Crystal record: PdPtSbAs (P3m1)

This crystal was derived from PdPtSbBi (P3m1; itself made from BiPd by substitution) by replacing Bi by As.

Method
Structure relaxed by PBEsol in the program VASP. Relaxed separately: the machine-learned potential PET-OMAD-S.

Computing times, on virtual CPUs of a shared server
Method | k-points | One run
PBEsol (VASP) | 10×10×7 | 40 s on 1 CPU
revTPSS (VASP) | 10×10×7 | 2.9 min on 1 CPU
PET-OMAD-S | n/a | under 1 s on 1 CPU
One run is the wall time to compute the 4-atom cell from scratch, at fixed geometry with those k-points, plus any analysis of its bands, orbitals and charges, which differs between methods.

A machine-learned potential finds that this structure, once disturbed, distorts and gains at least 5 meV per atom. The density of states is a broadened average over interpolated bands, and can be 20% or more from the value at the Fermi level itself. The Fermi velocity is from interpolated bands, which at times puts it 10 to 20% too low.

Structure
The crystal is trigonal (P3m1). Its primitive cell in extended XYZ format, in Å:
4
Lattice="3.9804 0 0 -1.9902 3.4472 0 0 0 5.5137" pbc="T T T"
Pd 0 0 5.494
Sb 0 2.298 1.408
Pt 0 0 2.807
As 1.99 1.149 4.075

Stability
At 0 K, PET-OMAD-S finds no imaginary vibration in a supercell of 32 atoms.

Properties
Property | PBEsol | PET-OMAD-S
Formation energy (eV/atom) | −0.355 | −0.334
Volume per atom (Å³) | 18.91 | 18.96
Bulk modulus (GPa) | n/a | 127
Density of states at E_F (states/eV per atom) | 0.53 | n/a
Mean Fermi velocity (10⁵ m/s) | 6.2 | n/a

It has no band gap in PBEsol.